Relaxed structures: ZrPt3

In ZrPt3, one Zr atom in 8 (site 2 of 2) was replaced by Y, Hf or Ta. All runs used one cell of 32 atoms, in which the atoms and the lattice relaxed.

ZrPt3 (P63/mmc), relaxed in r2SCAN:
{"group": "P6_3/mmc", "cell": {"a": 5.688, "c": 9.296}, "sites": [["Pt", "6g", 0, 0.5, 0], ["Pt", "6h", 0.1702, 0.3404, 0.25], ["Zr", "2a", 0, 0, 0], ["Zr", "2d", "1/3", "2/3", 0.75]]}

ZrPt3 (P63/mmc), relaxed in PBEsol:
{"group": "P6_3/mmc", "cell": {"a": 5.654, "c": 9.233}, "sites": [["Pt", "6g", 0, 0.5, 0], ["Pt", "6h", 0.1702, 0.3404, 0.25], ["Zr", "2a", 0, 0, 0], ["Zr", "2d", "1/3", "2/3", 0.75]]}

ZrPt3 (P63/mmc), relaxed in r2SCAN+D3(BJ)-ATM:
{"group": "P6_3/mmc", "cell": {"a": 5.677, "c": 9.277}, "sites": [["Pt", "6g", 0, 0.5, 0], ["Pt", "6h", 0.1701, 0.3402, 0.25], ["Zr", "2a", 0, 0, 0], ["Zr", "2d", "1/3", "2/3", 0.75]]}

ZrPt3 (P63/mmc), relaxed in HISS:
{"group": "P6_3/mmc", "cell": {"a": 5.656, "c": 9.249}, "sites": [["Pt", "6g", 0, 0.5, 0], ["Pt", "6h", 0.1702, 0.3404, 0.75], ["Zr", "2a", 0, 0, 0], ["Zr", "2c", "1/3", "2/3", 0.25]]}

ZrPt3 (P63/mmc), relaxed in HSE06:
{"group": "P6_3/mmc", "cell": {"a": 5.67, "c": 9.268}, "sites": [["Pt", "6g", 0, 0.5, 0], ["Pt", "6h", 0.1701, 0.3402, 0.75], ["Zr", "2a", 0, 0, 0], ["Zr", "2c", "1/3", "2/3", 0.25]]}

Y substituting for Zr (site 2 of 2) in ZrPt3 (P63/mmc), 1 in 8, relaxed in r2SCAN:
{"group": "P-6m2", "cell": {"a": 5.704, "c": 18.609}, "sites": [["Pt", "3j", 0.0088, 0.5044, 0], ["Pt", "3k", 0.0073, 0.5037, 0.5], ["Pt", "6n", 0.1666, 0.3332, 0.3757], ["Pt", "6n", 0.1685, 0.337, 0.128], ["Pt", "6n", 0.3265, 0.1632, 0.2513], ["Y", "1a", 0, 0, 0], ["Zr", "1b", 0, 0, 0.5], ["Zr", "2h", "1/3", "2/3", 0.2501], ["Zr", "2i", "2/3", "1/3", 0.1239], ["Zr", "2i", "2/3", "1/3", 0.3751]]}

Y substituting for Zr (site 2 of 2) in ZrPt3 (P63/mmc), 1 in 8, relaxed in PBEsol:
{"group": "P-6m2", "cell": {"a": 5.668, "c": 18.483}, "sites": [["Pt", "3j", 0.0087, 0.5044, 0], ["Pt", "3k", 0.0074, 0.5037, 0.5], ["Pt", "6n", 0.1666, 0.3332, 0.3756], ["Pt", "6n", 0.1684, 0.3368, 0.1278], ["Pt", "6n", 0.3264, 0.1632, 0.2512], ["Y", "1a", 0, 0, 0], ["Zr", "1b", 0, 0, 0.5], ["Zr", "2h", "1/3", "2/3", 0.2501], ["Zr", "2i", "2/3", "1/3", 0.124], ["Zr", "2i", "2/3", "1/3", 0.3751]]}

Y substituting for Zr (site 2 of 2) in ZrPt3 (P63/mmc), 1 in 8, relaxed in r2SCAN+D3(BJ)-ATM:
{"group": "P-6m2", "cell": {"a": 5.692, "c": 18.571}, "sites": [["Pt", "3j", 0.0086, 0.5043, 0], ["Pt", "3k", 0.0072, 0.5036, 0.5], ["Pt", "6n", 0.1666, 0.3332, 0.3757], ["Pt", "6n", 0.1684, 0.3369, 0.128], ["Pt", "6n", 0.3266, 0.1633, 0.2513], ["Y", "1a", 0, 0, 0], ["Zr", "1b", 0, 0, 0.5], ["Zr", "2h", "1/3", "2/3", 0.2501], ["Zr", "2i", "2/3", "1/3", 0.1239], ["Zr", "2i", "2/3", "1/3", 0.375]]}

Y substituting for Zr (site 2 of 2) in ZrPt3 (P63/mmc), 1 in 8, relaxed in HISS:
{"group": "P-6m2", "cell": {"a": 5.673, "c": 18.522}, "sites": [["Pt", "3j", 0.0086, 0.5043, 0], ["Pt", "3k", 0.0072, 0.5036, 0.5], ["Pt", "6n", 0.1666, 0.3333, 0.3757], ["Pt", "6n", 0.1685, 0.3369, 0.128], ["Pt", "6n", 0.3266, 0.1633, 0.2514], ["Y", "1a", 0, 0, 0], ["Zr", "1b", 0, 0, 0.5], ["Zr", "2h", "1/3", "2/3", 0.2499], ["Zr", "2i", "2/3", "1/3", 0.124], ["Zr", "2i", "2/3", "1/3", 0.375]]}

Y substituting for Zr (site 2 of 2) in ZrPt3 (P63/mmc), 1 in 8, relaxed in HSE06:
{"group": "P-6m2", "cell": {"a": 5.686, "c": 18.557}, "sites": [["Pt", "3j", 0.0084, 0.5042, 0], ["Pt", "3k", 0.0069, 0.5035, 0.5], ["Pt", "6n", 0.1666, 0.3332, 0.3757], ["Pt", "6n", 0.1685, 0.337, 0.128], ["Pt", "6n", 0.3269, 0.1634, 0.2514], ["Y", "1a", 0, 0, 0], ["Zr", "1b", 0, 0, 0.5], ["Zr", "2h", "1/3", "2/3", 0.2499], ["Zr", "2i", "2/3", "1/3", 0.1239], ["Zr", "2i", "2/3", "1/3", 0.375]]}

Hf substituting for Zr (site 2 of 2) in ZrPt3 (P63/mmc), 1 in 8, relaxed in r2SCAN:
{"group": "P-6m2", "cell": {"a": 5.686, "c": 18.582}, "sites": [["Hf", "1a", 0, 0, 0], ["Pt", "3j", 0.0065, 0.5033, 0], ["Pt", "3k", 0.007, 0.5035, 0.5], ["Pt", "6n", 0.1664, 0.3329, 0.1246], ["Pt", "6n", 0.1667, 0.3334, 0.3749], ["Pt", "6n", 0.3262, 0.1631, 0.2498], ["Zr", "1b", 0, 0, 0.5], ["Zr", "2h", "1/3", "2/3", 0.2496], ["Zr", "2i", "2/3", "1/3", 0.1252], ["Zr", "2i", "2/3", "1/3", 0.3749]]}

Hf substituting for Zr (site 2 of 2) in ZrPt3 (P63/mmc), 1 in 8, relaxed in PBEsol:
{"group": "P-6m2", "cell": {"a": 5.652, "c": 18.459}, "sites": [["Hf", "1a", 0, 0, 0], ["Pt", "3j", 0.0066, 0.5033, 0], ["Pt", "3k", 0.007, 0.5035, 0.5], ["Pt", "6n", 0.1665, 0.3331, 0.1247], ["Pt", "6n", 0.1667, 0.3334, 0.3749], ["Pt", "6n", 0.3262, 0.1631, 0.2499], ["Zr", "1b", 0, 0, 0.5], ["Zr", "2h", "1/3", "2/3", 0.2497], ["Zr", "2i", "2/3", "1/3", 0.1252], ["Zr", "2i", "2/3", "1/3", 0.375]]}

Hf substituting for Zr (site 2 of 2) in ZrPt3 (P63/mmc), 1 in 8, relaxed in r2SCAN+D3(BJ)-ATM:
{"group": "P-6m2", "cell": {"a": 5.674, "c": 18.545}, "sites": [["Hf", "1a", 0, 0, 0], ["Pt", "3j", 0.0064, 0.5032, 0], ["Pt", "3k", 0.0069, 0.5035, 0.5], ["Pt", "6n", 0.1664, 0.3329, 0.1246], ["Pt", "6n", 0.1667, 0.3334, 0.3749], ["Pt", "6n", 0.3263, 0.1632, 0.2498], ["Zr", "1b", 0, 0, 0.5], ["Zr", "2h", "1/3", "2/3", 0.2496], ["Zr", "2i", "2/3", "1/3", 0.1252], ["Zr", "2i", "2/3", "1/3", 0.3749]]}

Hf substituting for Zr (site 2 of 2) in ZrPt3 (P63/mmc), 1 in 8, relaxed in HISS:
{"group": "P-6m2", "cell": {"a": 5.654, "c": 18.493}, "sites": [["Hf", "1a", 0, 0, 0], ["Pt", "3j", 0.0067, 0.5034, 0], ["Pt", "3k", 0.0071, 0.5036, 0.5], ["Pt", "6n", 0.1666, 0.3331, 0.1247], ["Pt", "6n", 0.1667, 0.3334, 0.3749], ["Pt", "6n", 0.3261, 0.1631, 0.2499], ["Zr", "1b", 0, 0, 0.5], ["Zr", "2h", "1/3", "2/3", 0.2497], ["Zr", "2i", "2/3", "1/3", 0.1252], ["Zr", "2i", "2/3", "1/3", 0.375]]}

Hf substituting for Zr (site 2 of 2) in ZrPt3 (P63/mmc), 1 in 8, relaxed in HSE06:
{"group": "P-6m2", "cell": {"a": 5.668, "c": 18.532}, "sites": [["Hf", "1a", 0, 0, 0], ["Pt", "3j", 0.0065, 0.5033, 0], ["Pt", "3k", 0.0069, 0.5035, 0.5], ["Pt", "6n", 0.1666, 0.3332, 0.1248], ["Pt", "6n", 0.1667, 0.3334, 0.3749], ["Pt", "6n", 0.3263, 0.1632, 0.2499], ["Zr", "1b", 0, 0, 0.5], ["Zr", "2h", "1/3", "2/3", 0.2497], ["Zr", "2i", "2/3", "1/3", 0.1252], ["Zr", "2i", "2/3", "1/3", 0.375]]}

Ta substituting for Zr (site 2 of 2) in ZrPt3 (P63/mmc), 1 in 8, relaxed in r2SCAN:
{"group": "P-6m2", "cell": {"a": 5.669, "c": 18.638}, "sites": [["Pt", "3j", 0.0049, 0.5025, 0], ["Pt", "3k", 0.0062, 0.5031, 0.5], ["Pt", "6n", 0.1648, 0.3297, 0.1222], ["Pt", "6n", 0.1666, 0.3333, 0.3746], ["Pt", "6n", 0.3269, 0.1635, 0.2489], ["Ta", "1a", 0, 0, 0], ["Zr", "1b", 0, 0, 0.5], ["Zr", "2h", "1/3", "2/3", 0.2503], ["Zr", "2i", "2/3", "1/3", 0.1263], ["Zr", "2i", "2/3", "1/3", 0.375]]}

Ta substituting for Zr (site 2 of 2) in ZrPt3 (P63/mmc), 1 in 8, relaxed in PBEsol:
{"group": "P-6m2", "cell": {"a": 5.636, "c": 18.513}, "sites": [["Pt", "3j", 0.005, 0.5025, 0], ["Pt", "3k", 0.0063, 0.5031, 0.5], ["Pt", "6n", 0.165, 0.33, 0.1226], ["Pt", "6n", 0.1666, 0.3333, 0.3747], ["Pt", "6n", 0.3269, 0.1635, 0.2491], ["Ta", "1a", 0, 0, 0], ["Zr", "1b", 0, 0, 0.5], ["Zr", "2h", "1/3", "2/3", 0.2504], ["Zr", "2i", "2/3", "1/3", 0.1262], ["Zr", "2i", "2/3", "1/3", 0.375]]}

Ta substituting for Zr (site 2 of 2) in ZrPt3 (P63/mmc), 1 in 8, relaxed in r2SCAN+D3(BJ)-ATM:
{"group": "P-6m2", "cell": {"a": 5.658, "c": 18.598}, "sites": [["Pt", "3j", 0.0049, 0.5024, 0], ["Pt", "3k", 0.0061, 0.5031, 0.5], ["Pt", "6n", 0.1649, 0.3298, 0.1223], ["Pt", "6n", 0.1666, 0.3333, 0.3746], ["Pt", "6n", 0.327, 0.1635, 0.2489], ["Ta", "1a", 0, 0, 0], ["Zr", "1b", 0, 0, 0.5], ["Zr", "2h", "1/3", "2/3", 0.2503], ["Zr", "2i", "2/3", "1/3", 0.1262], ["Zr", "2i", "2/3", "1/3", 0.375]]}

Ta substituting for Zr (site 2 of 2) in ZrPt3 (P63/mmc), 1 in 8, relaxed in HISS:
{"group": "P-6m2", "cell": {"a": 5.635, "c": 18.553}, "sites": [["Pt", "3j", 0.0049, 0.5024, 0], ["Pt", "3k", 0.0062, 0.5031, 0.5], ["Pt", "6n", 0.1649, 0.3298, 0.1223], ["Pt", "6n", 0.1666, 0.3332, 0.3746], ["Pt", "6n", 0.327, 0.1635, 0.2488], ["Ta", "1a", 0, 0, 0], ["Zr", "1b", 0, 0, 0.5], ["Zr", "2h", "1/3", "2/3", 0.2505], ["Zr", "2i", "2/3", "1/3", 0.1262], ["Zr", "2i", "2/3", "1/3", 0.375]]}

Ta substituting for Zr (site 2 of 2) in ZrPt3 (P63/mmc), 1 in 8, relaxed in HSE06:
{"group": "P-6m2", "cell": {"a": 5.649, "c": 18.594}, "sites": [["Pt", "3j", 0.0046, 0.5023, 0], ["Pt", "3k", 0.006, 0.503, 0.5], ["Pt", "6n", 0.165, 0.3299, 0.1223], ["Pt", "6n", 0.1666, 0.3332, 0.3746], ["Pt", "6n", 0.3272, 0.1636, 0.2489], ["Ta", "1a", 0, 0, 0], ["Zr", "1b", 0, 0, 0.5], ["Zr", "2h", "1/3", "2/3", 0.2506], ["Zr", "2i", "2/3", "1/3", 0.1262], ["Zr", "2i", "2/3", "1/3", 0.375]]}
